Hexagonal Ba2Mg2P2O from first principles

This crystal was built from Ba2Mg2Sb2O (P63/mmc) by replacing Sb by P.

The geometry is from r2SCAN (VASP, 520 eV cutoff) under symmetry constraints. Single-point runs followed with the hybrid HSE06 (VASP).

Computing times, on virtual CPUs of a shared Intel Xeon server
Method | k-points | One run
r2SCAN (VASP) | 7×7×2 | 5.8 min on 2 CPUs
r2SCAN+D4 (VASP) | 7×7×2 | 41 min on 1 CPU
TASK (VASP) | 7×7×2 | 8 min on 1 CPU
HSE06 (VASP) | 4×4×1 | 4.2 min on 4 CPUs
N12-SX (VASP) | 4×4×1 | 4.5 min on 4 CPUs
One run is the wall time to compute the 14-atom cell from scratch, at fixed geometry with those k-points, plus any analysis of its bands, orbitals and charges, which differs between methods.

The formation energy's elemental references include orthorhombic P. For the thermal conductivity, force constants were fitted to randomly displaced supercells, with k-meshes of their own, for the phonons' Boltzmann equation with three-phonon, four-phonon and isotope scattering. The crystal is perfect, ordered and at its 0 K volume, and conduction and scattering by electrons are left out. With r2SCAN or PBEsol, half of about 90 measured crystals came within a fifth and nine in ten within a factor of 2, not counting the softest and most anharmonic, for which no value is given. Where no program gave Born charges under r2SCAN, PBEsol's were used, which in eleven tests changed a value by up to 4%. A random alloy can conduct several times less than an ordered one, and tens of times less if its masses differ widely. A learned potential lacks long-range dipole forces, and is typically 10 to 25% from DFT.

{"space_group": "P63/mmc (No. 194)", "abc_angstrom": [4.456, 4.456, 19.316], "angles": [90, 90, 120], "sites": [["O", "2c", 0.3333, 0.6667, 0.25], ["Mg", "4f", 0.3333, 0.6667, 0.1455], ["P", "4f", 0.6667, 0.3333, 0.1103], ["Ba", "2a", 0, 0, 0], ["Ba", "2b", 0, 0, 0.25]]}

At 0 K, r2SCAN finds no imaginary vibration at the zone centre.

Property | r2SCAN | HSE06
Band gap (eV) | 1.52 | 1.91
Formation energy (eV/atom) | −1.652 | n/a
Volume per atom (Å³) | 23.73 | n/a
Mean lattice thermal conductivity at 300 K (W/(m K)) | 4.99 | n/a

In r2SCAN the gap is indirect; the valence edge is mainly P p.